Relaxed structures: GaN

In GaN, one Ga atom in 16 was replaced by Si, In or Sn. All runs used one cell of 32 atoms, in which the atoms and the lattice relaxed.

In substituting for Ga in GaN (F-43m), 1 in 16, relaxed in PBEsol (VASP):
{"group": "I-43m", "cell": {"a": 9.052}, "sites": [["Ga", "6b", 0, 0, 0.5], ["Ga", "24g", 0.0005, 0.2525, 0.7475], ["In", "2a", 0, 0, 0], ["N", "8c", 0.1348, 0.1348, 0.8652], ["N", "24g", 0.1235, 0.1235, 0.3744]]}

Sn substituting for Ga in GaN (F-43m), 1 in 16, spin-polarized, relaxed in PBEsol (VASP):
{"group": "I-43m", "cell": {"a": 9.081}, "sites": [["Ga", "6b", 0, 0, 0.5], ["Ga", "24g", 0.0012, 0.2531, 0.2531], ["N", "8c", 0.1329, 0.1329, 0.8671], ["N", "24g", 0.124, 0.124, 0.3749], ["Sn", "2a", 0, 0, 0]]}
